Relaxed structures: LuBiO3

The amount of Ti in LuBiO3 was varied, by putting it in place of one Bi atom in cells of 40 and 20 atoms. In each cell the atoms and the lattice relaxed.

LuBiO3 (Pnma), relaxed in r2SCAN+D3(BJ)-ATM:
{"group": "Pnma", "cell": {"a": 6.107, "b": 8.258, "c": 5.669}, "sites": [["Bi", "4c", 0.0347, 0.25, 0.4876], ["Lu", "4a", 0, 0, 0], ["O", "4c", 0.0464, 0.75, 0.1391], ["O", "8d", 0.1826, 0.5633, 0.6689]]}

Ti substituting for Bi in LuBiO3 (Pnma), 12.5% Ti, spin-polarized, relaxed in HSE06:
40
Lattice="-6.0402 0 -5.7239 6.0476 0 -5.733 0.0037 -8.2359 -5.7284" pbc="T T T"
O -0.773 -7.59 -15.068
Lu -2.942 -8.209 -14.311
Ti 0.073 -6.177 -14.221
O -0.201 -6.177 -12.406
Lu 6.03 -8.195 -11.412
Bi -2.816 -6.177 -11.354
Bi 3.067 -6.177 -11.418
Lu 0.008 -4.082 -11.437
O -3.974 -7.918 -10.7
O -3.974 -4.435 -10.7
O 0.271 -2.051 -10.608
O 1.902 -7.693 -10.404
O 1.902 -4.661 -10.404
O -1.115 -7.683 -9.532
O -1.115 -4.671 -9.532
O 3.31 -2.074 -9.393
O -2.734 -2.044 -9.389
O 5.267 -4.764 -9.344
O -4.143 -6.177 -8.588
Bi 0.233 -6.177 -8.621
Lu -3.112 -4.098 -8.624
Lu 3.098 -4.145 -8.587
Lu 2.931 -0.02 -8.628
Bi -0.181 -2.145 -8.467
O 2.819 -6.177 -7.743
O 1.138 -3.661 -7.615
O -4.877 -3.435 -7.505
O 1.166 -0.683 -7.51
O -1.932 -3.658 -6.705
O 4.2 -3.534 -6.749
O -1.844 -0.584 -6.744
O 4.112 -0.459 -6.71
O -0.273 -6.177 -6.516
Bi 2.796 -2.121 -5.802
Bi -3.248 -1.997 -5.798
Lu -0.018 -4.159 -5.679
Lu 0.004 -0.036 -5.708
O 0.267 -2.067 -4.88
Bi -0.185 -1.973 -2.739
O 1.135 -0.457 -1.887

Ti substituting for Bi in LuBiO3 (Pnma), 12.5% Ti, spin-polarized, relaxed in PBEsol:
40
Lattice="-5.9929 0 -5.7216 5.9699 0 -5.6986 -0.0115 -8.194 -5.7101" pbc="T T T"
Lu -0.059 -8.157 -17.069
O -0.82 -7.564 -15.027
Lu -2.951 -8.166 -14.285
Ti 0.019 -6.146 -14.17
O -0.251 -6.146 -12.345
Bi 3.059 -6.146 -11.414
Lu -0.026 -4.064 -11.395
Bi -2.785 -6.146 -11.318
O -3.954 -7.92 -10.663
O -3.954 -4.371 -10.663
O 0.233 -2.041 -10.605
O 1.85 -7.658 -10.362
O 1.85 -4.633 -10.362
O -1.138 -7.646 -9.529
O -1.138 -4.645 -9.529
O 5.173 -4.727 -9.306
O 3.255 -2.061 -9.321
O -2.727 -2.036 -9.332
O -4.113 -6.146 -8.584
Bi 0.253 -6.146 -8.583
Lu -3.108 -4.08 -8.599
Lu 3.042 -4.125 -8.564
Lu 2.873 -0.017 -8.588
Bi -0.255 -2.142 -8.422
O 2.771 -6.146 -7.737
O 1.119 -3.665 -7.553
O -4.832 -3.421 -7.461
O 1.149 -0.676 -7.45
O 4.164 -3.512 -6.763
O -1.818 -0.585 -6.774
O -1.903 -3.656 -6.733
O 4.079 -0.441 -6.721
O -0.283 -6.146 -6.445
Bi 2.707 -2.118 -5.78
Bi -3.274 -1.979 -5.791
Lu -0.015 -0.033 -5.684
Lu -0.036 -4.134 -5.649
O 0.244 -2.056 -4.895
Bi -0.243 -1.955 -2.712
O 1.131 -0.432 -1.843

Ti substituting for Bi in LuBiO3 (Pnma), 12.5% Ti, spin-polarized, relaxed in r2SCAN:
40
Lattice="-6.0285 0 -5.729 6.0189 0 -5.7202 -0.0048 -8.2306 -5.7246" pbc="T T T"
Lu -0.037 -8.193 -17.12
O -0.805 -7.594 -15.066
Lu -2.952 -8.203 -14.312
Ti 0.045 -6.173 -14.212
O -0.222 -6.173 -12.383
Bi 3.065 -6.173 -11.422
Lu -0.011 -4.084 -11.427
Bi -2.819 -6.173 -11.347
O -3.978 -7.941 -10.688
O -3.978 -4.405 -10.688
O 0.241 -2.052 -10.624
O 1.876 -7.693 -10.391
O 1.876 -4.653 -10.391
O -1.132 -7.68 -9.539
O -1.132 -4.666 -9.539
O 3.276 -2.07 -9.359
O -2.748 -2.045 -9.363
O 5.224 -4.751 -9.337
O -4.133 -6.173 -8.605
Bi 0.238 -6.173 -8.613
Lu -3.115 -4.099 -8.617
Lu 3.076 -4.142 -8.583
Lu 2.909 -0.016 -8.612
Bi -0.21 -2.143 -8.454
O 2.806 -6.173 -7.752
O 1.134 -3.665 -7.592
O -4.87 -3.451 -7.497
O 1.154 -0.664 -7.492
O 4.185 -3.539 -6.756
O -1.838 -0.576 -6.76
O -1.918 -3.667 -6.726
O 4.106 -0.449 -6.721
O -0.256 -6.173 -6.48
Bi 2.762 -2.127 -5.793
Bi -3.262 -1.988 -5.797
Lu -0.027 -4.153 -5.671
Lu -0.007 -0.031 -5.702
O 0.246 -2.063 -4.899
Bi -0.205 -1.973 -2.729
O 1.139 -0.45 -1.867

Ti substituting for Bi in LuBiO3 (Pnma), 12.5% Ti, spin-polarized, relaxed in r2SCAN+D3(BJ)-ATM:
40
Lattice="-6.0159 0 -5.7186 6.0025 0 -5.7057 -0.0067 -8.2088 -5.7121" pbc="T T T"
Lu -0.043 -8.171 -17.081
O -0.808 -7.576 -15.032
Lu -2.95 -8.181 -14.284
Ti 0.041 -6.157 -14.179
O -0.225 -6.157 -12.353
Bi 3.061 -6.157 -11.401
Lu -0.016 -4.074 -11.4
Bi -2.811 -6.157 -11.321
O -3.972 -7.919 -10.667
O -3.972 -4.394 -10.667
O 0.236 -2.046 -10.6
O 1.869 -7.674 -10.37
O 1.869 -4.639 -10.37
O -1.132 -7.659 -9.518
O -1.132 -4.654 -9.518
O 5.208 -4.737 -9.314
O 3.266 -2.064 -9.339
O -2.744 -2.04 -9.346
O -4.122 -6.157 -8.588
Bi 0.242 -6.157 -8.594
Lu -3.11 -4.09 -8.599
Lu 3.066 -4.132 -8.565
Lu 2.9 -0.014 -8.593
Bi -0.218 -2.136 -8.433
O 2.796 -6.157 -7.733
O 1.128 -3.657 -7.575
O -4.862 -3.445 -7.482
O 1.148 -0.659 -7.476
O -1.917 -3.658 -6.711
O 4.174 -3.528 -6.742
O -1.835 -0.577 -6.749
O 4.092 -0.446 -6.705
O -0.262 -6.157 -6.467
Bi 2.749 -2.119 -5.781
Bi -3.26 -1.986 -5.787
Lu -0.029 -4.142 -5.657
Lu -0.01 -0.03 -5.688
O 0.243 -2.059 -4.888
Bi -0.211 -1.968 -2.721
O 1.135 -0.447 -1.863

Ti substituting for Bi in LuBiO3 (Pnma), 25% Ti, spin-polarized, relaxed in HSE06:
20
Lattice="0.0276 -0.0285 5.7543 5.9852 -0.1176 0.0269 -0.1645 8.1186 -0.0426" pbc="T T T"
Lu 0.036 0.096 0.022
Lu 5.755 3.918 0.045
Bi 2.92 2.042 0.1
O 0.099 6.105 0.792
O 2.104 0.171 0.932
O 1.563 3.37 1.095
O 5.347 0.756 2.093
O 4.993 3.497 2.146
O 3.176 6.038 2.109
Lu 3.06 -0.016 2.939
Ti 0.203 2.293 2.91
Lu 2.914 3.982 2.891
Bi 5.718 5.888 2.984
O 2.067 1.933 3.146
O 0.957 4.417 3.855
O 1.159 7.372 4.019
O 5.713 1.906 4.683
O 4.043 7.502 4.747
O 3.893 4.346 4.814
Bi 2.596 6.157 5.711

Ti substituting for Bi in LuBiO3 (Pnma), 25% Ti, spin-polarized, relaxed in PBEsol:
20
Lattice="0.047 -0.0316 5.7135 5.9252 -0.1302 0.0471 -0.1805 8.095 -0.0472" pbc="T T T"
Lu 0.036 0.122 0.015
Bi 2.884 2.043 0.058
Lu 5.671 3.886 0.064
O 0.073 6.089 0.729
O 2.087 0.147 0.946
O 1.486 3.313 1.161
O 5.287 0.731 2.089
O 4.925 3.484 2.15
O 3.149 6.009 2.127
Lu 3.086 -0.008 2.903
Ti 0.227 2.301 2.867
Lu 2.885 3.968 2.868
Bi 5.639 5.885 2.98
O 2.108 1.92 3.194
O 0.956 4.401 3.865
O 1.175 7.374 4.009
O 5.666 1.887 4.677
O 4.045 7.456 4.667
O 3.83 4.267 4.8
Bi 2.535 6.133 5.653

Ti substituting for Bi in LuBiO3 (Pnma), 25% Ti, spin-polarized, relaxed in r2SCAN:
20
Lattice="0.0412 -0.0274 5.7448 5.9639 -0.1269 0.041 -0.1767 8.118 -0.0413" pbc="T T T"
Lu 0.036 0.109 0.018
Bi 2.899 2.041 0.093
Lu 5.716 3.904 0.057
O 0.073 6.104 0.759
O 2.094 0.153 0.952
O 1.523 3.356 1.13
O 5.323 0.733 2.1
O 3.154 6.031 2.133
O 4.96 3.489 2.15
Lu 3.087 -0.01 2.932
Ti 0.219 2.301 2.892
Lu 2.909 3.98 2.892
Bi 5.698 5.898 2.993
O 2.098 1.928 3.161
O 0.958 4.414 3.865
O 1.169 7.391 4.027
O 5.707 1.897 4.694
O 4.045 7.496 4.732
O 3.874 4.317 4.814
Bi 2.575 6.153 5.704

Ti substituting for Bi in LuBiO3 (Pnma), 25% Ti, spin-polarized, relaxed in r2SCAN+D3(BJ)-ATM:
20
Lattice="0.0442 -0.0284 5.7319 5.9477 -0.1282 0.0442 -0.1784 8.0966 -0.0428" pbc="T T T"
Lu 0.035 0.109 0.023
Bi 2.898 2.032 0.086
Lu 5.7 3.893 0.062
O 0.068 6.09 0.757
O 2.088 0.152 0.951
O 1.525 3.349 1.123
O 5.305 0.723 2.105
O 4.946 3.474 2.147
O 3.147 6.015 2.126
Lu 3.087 -0.008 2.924
Ti 0.219 2.295 2.889
Lu 2.901 3.969 2.882
Bi 5.677 5.887 2.994
O 2.094 1.923 3.156
O 0.954 4.398 3.854
O 1.166 7.373 4.018
O 5.689 1.889 4.691
O 4.036 7.471 4.72
O 3.867 4.306 4.802
Bi 2.566 6.13 5.689
